Trigonal Mo5S4Se6 from first principles

Mo5S4Se6 was derived from Sn5S4Se6 (P-3m1; itself made from SnSe2 by substitution) by replacing Sn by Mo.

The geometry is from rev-vdW-DF2 (VASP, 500 eV cutoff) under symmetry constraints.

Computing times, on virtual CPUs of a shared server
Method | k-points | One run
rev-vdW-DF2 (VASP) | 10×10×1 | 3.2 min on 8 CPUs
r2SCAN (VASP) | 10×10×1 | 18 min on 4 CPUs
HSE06 (VASP) | 5×5×1 | 7.8 min on 12 CPUs
One run is the wall time to compute the 15-atom cell from scratch, at fixed geometry with those k-points, plus any analysis of its bands, orbitals and charges, which differs between methods.

The cell's proportions changed by 25% as it relaxed. A machine-learned potential finds that this structure, once disturbed, distorts and gains at least 108 meV per atom. The density of states is a broadened average over interpolated bands, and can be 20% or more from the value at the Fermi level itself. The formation energy's elemental references include the S8 molecule.

The crystal is trigonal (P-3m1). Its primitive cell in fractional coordinates:
a, b, c = 3.243, 3.243, 31.759 Å; α, β, γ = 90°, 90°, 120°
S 0.3333 0.6667 0.7468
S 0.6667 0.3333 0.2532
S 0.6667 0.3333 0.451
S 0.3333 0.6667 0.549
Se 0.6667 0.3333 0.8404
Se 0.6667 0.3333 0.0503
Se 0.3333 0.6667 0.9497
Se 0.3333 0.6667 0.1596
Se 0.3333 0.6667 0.357
Se 0.6667 0.3333 0.643
Mo 0 0 0.6986
Mo 0 0 0.8951
Mo 0 0 0.1049
Mo 0 0 0.3014
Mo 0 0 0.5

Method | Formation energy (eV/atom) | Volume per atom (Å³) | Density of states within 0.4 eV of E_F (states/eV per atom)
rev-vdW-DF2 | −0.580 | 19.28 | 0.44

It has no band gap in rev-vdW-DF2.

A sample of this composition has been made, with a cell that fits P63/mmc (Nguyen et al., 2018).